Relaxed structures: LaPdBi2

One point defect at a time was put into LaPdBi2: Pd vacancy; La interstitial. The perfect cell has 32 atoms. Its lattice was held, and the atoms relaxed.

LaPdBi2 (C2/m), relaxed in PBEsol:
{"group": "C2/m", "cell": {"a": 6.617, "b": 6.617, "c": 10.161, "beta": 109.0}, "sites": [["Bi", "4e", 0.25, 0.25, 0], ["Bi", "4i", 0.1714, 0.5, 0.3417], ["La", "4i", 0.1302, 0, 0.2603], ["Pd", "4h", 0, 0.2507, 0.5]]}

A neutral Pd vacancy in LaPdBi2 (C2/m), 32-atom cell, relaxed in PBEsol:
{"group": "C2", "cell": {"a": 13.234, "b": 13.234, "c": 10.161, "beta": 109.0}, "sites": [["Bi", "4c", 0.0827, 0.2536, 0.3508], ["Bi", "4c", 0.0828, 0.7508, 0.3374], ["Bi", "4c", 0.124, 0.1255, 0.9978], ["Bi", "4c", 0.1248, 0.375, 0.0026], ["Bi", "4c", 0.1251, 0.8755, 0.999], ["Bi", "4c", 0.1253, 0.6241, 0.001], ["Bi", "4c", 0.1601, 0.4964, 0.647], ["Bi", "4c", 0.1654, 0.9993, 0.6603], ["La", "4c", 0.0635, 0.4993, 0.2629], ["La", "4c", 0.0678, 0.0026, 0.2606], ["La", "4c", 0.1844, 0.2514, 0.7393], ["La", "4c", 0.1874, 0.7466, 0.7393], ["Pd", "2b", 0, 0.1211, 0.5], ["Pd", "2b", 0, 0.6278, 0.5], ["Pd", "2b", 0, 0.8757, 0.5], ["Pd", "4c", 0.2467, 0.8721, 0.5009], ["Pd", "4c", 0.2493, 0.1279, 0.5003]]}

A neutral Pd vacancy in LaPdBi2 (C2/m), 32-atom cell, relaxed in r2SCAN:
{"group": "C2", "cell": {"a": 13.367, "b": 13.367, "c": 10.427, "beta": 108.69}, "sites": [["Bi", "4c", 0.0803, 0.2538, 0.3547], ["Bi", "4c", 0.0821, 0.7507, 0.3463], ["Bi", "4c", 0.124, 0.1246, 0.9975], ["Bi", "4c", 0.1247, 0.376, 0.0025], ["Bi", "4c", 0.1247, 0.876, 0.9992], ["Bi", "4c", 0.1247, 0.6236, 0.001], ["Bi", "4c", 0.1612, 0.4965, 0.6389], ["Bi", "4c", 0.1659, 0.9997, 0.648], ["La", "4c", 0.0619, 0.4993, 0.2617], ["La", "4c", 0.0662, 0.0022, 0.2586], ["La", "4c", 0.187, 0.2513, 0.7415], ["La", "4c", 0.1889, 0.747, 0.7419], ["Pd", "2b", 0, 0.1222, 0.5], ["Pd", "2b", 0, 0.6236, 0.5], ["Pd", "2b", 0, 0.8782, 0.5], ["Pd", "4c", 0.2484, 0.1338, 0.4976], ["Pd", "4c", 0.2494, 0.866, 0.501]]}

A neutral La interstitial in LaPdBi2 (C2/m), 32-atom cell, relaxed in PBEsol:
33
Lattice="-9.3576 0 0 0 9.3576 0 2.3394 2.3394 -9.6074" pbc="T T T"
Bi -2.148 9.395 -9.568
La -2.252 6.946 -7.399
La -7.014 6.972 -7.347
La -6.938 2.373 -7.181
La -2.212 2.377 -7.112
Bi -4.576 9.42 -6.923
Bi -4.554 4.505 -6.444
Bi 0.084 9.348 -6.431
Bi 0.052 4.731 -6.337
Pd -0.731 7.129 -4.984
Pd -6.749 9.469 -5.043
Pd -4.563 1.972 -4.889
Pd 0.198 2.331 -4.902
Pd -6.855 4.562 -4.932
Pd -2.428 9.329 -4.901
Pd -2.346 4.872 -4.766
La -4.513 7.162 -4.712
Bi -7.557 7.046 -4.041
Bi -2.225 2.384 -3.472
Bi -6.88 2.302 -3.329
Bi -2.164 7.002 -2.687
La 0.114 4.634 -2.619
La 0.078 9.421 -2.618
La -4.609 4.55 -2.503
La -4.542 9.476 -2.39
Pd -6.701 7.064 -1.541
Bi -6.938 0.098 -0.069
Bi -9.3 2.316 -0.136
Bi -4.515 2.294 -0.06
Bi -6.955 4.598 -0.14
Bi -2.23 4.577 -0.127
Bi -9.175 7.04 -0.084
Bi -2.202 0.099 -0.013

A neutral La interstitial in LaPdBi2 (C2/m), 32-atom cell, relaxed in r2SCAN:
33
Lattice="-9.4516 0 0 0 9.4516 0 2.3629 2.3629 -9.877" pbc="T T T"
Bi -2.183 9.488 -9.865
La -7.109 7.046 -7.551
La -2.255 7.018 -7.629
La -6.993 2.401 -7.39
La -2.249 2.387 -7.349
Bi -4.621 9.518 -7.065
Bi 0.086 9.458 -6.558
Bi -4.591 4.52 -6.522
Bi 0.047 4.761 -6.444
Pd -0.694 7.191 -5.192
Pd -6.837 9.552 -5.199
Pd -6.943 4.665 -5.072
Pd -4.591 1.894 -4.969
Pd 0.186 2.349 -5.047
Pd -2.431 9.396 -5.034
Pd -2.35 4.93 -4.886
La -4.582 7.234 -4.881
Bi -7.615 7.141 -4.095
Bi -2.242 2.408 -3.642
Bi -6.947 2.346 -3.537
Bi -2.173 7.094 -2.898
La 0.109 4.696 -2.679
La 0.075 9.523 -2.67
La -4.644 4.586 -2.541
La -4.591 9.586 -2.427
Pd -6.8 7.13 -1.542
Bi -7.023 0.101 -0.085
Bi -9.408 2.347 -0.132
Bi -4.548 2.318 -0.062
Bi -2.246 4.637 -0.139
Bi -7.035 4.653 -0.142
Bi -9.27 7.113 -0.076
Bi -2.218 0.093 -0.021
